Relaxed structures: MoSn2

Films of MoSn2 with (0001) faces were cut to different thicknesses. Each has the bulk's composition, and bare surfaces. The in-plane lattice was held at the bulk's, and all atoms relaxed.

The (0001) surface of MoSn2 (P6222), 4.9 Å film, relaxed in LDA:
6
Lattice="5.142 0 0 -2.571 4.4531 0 0 0 15.4511" pbc="T T F"
Sn -0.05 1.455 6.267
Sn 2.621 2.998 6.267
Mo 2.571 0 6.932
Mo 1.286 2.227 8.519
Sn 3.907 0.771 9.184
Sn -1.336 3.682 9.184

The (0001) surface of MoSn2 (P6222), 7.4 Å film, relaxed in LDA:
9
Lattice="5.142 0 0 -2.571 4.4531 0 0 0 17.9021" pbc="T T F"
Sn 0.046 1.533 6.379
Sn 2.525 2.92 6.379
Mo 2.571 0 6.745
Sn 3.883 0.727 8.951
Mo 1.286 2.227 8.951
Sn -1.312 3.727 8.951
Mo -1.286 2.227 11.157
Sn 1.304 0.807 11.523
Sn 1.267 3.647 11.523

The (0001) surface of MoSn2 (P6222), 9.8 Å film, relaxed in LDA:
12
Lattice="5.142 0 0 -2.571 4.4531 0 0 0 20.3532" pbc="T T F"
Sn 0.058 1.526 6.377
Sn 2.513 2.927 6.377
Mo 2.571 0 6.776
Sn 3.885 0.772 8.951
Mo 1.286 2.227 8.995
Sn -1.314 3.681 8.951
Sn 1.257 0.772 11.402
Mo -1.286 2.227 11.358
Sn 1.314 3.681 11.402
Mo 2.571 0 13.577
Sn -0.058 1.526 13.976
Sn 2.629 2.927 13.976

The (0001) surface of MoSn2 (P6222), 12.3 Å film, relaxed in LDA:
15
Lattice="5.142 0 0 -2.571 4.4531 0 0 0 22.8043" pbc="T T F"
Sn 0.059 1.523 6.369
Sn 2.512 2.93 6.369
Mo 2.571 0 6.788
Sn 3.901 0.781 8.945
Sn -1.33 3.672 8.945
Mo 1.286 2.227 9.011
Sn 1.307 0.754 11.402
Mo -1.286 2.227 11.402
Sn 1.265 3.699 11.402
Mo 2.571 0 13.794
Sn -0.056 1.466 13.859
Sn 2.627 2.987 13.859
Mo 1.286 2.227 16.017
Sn 3.794 0.711 16.436
Sn -1.223 3.742 16.436
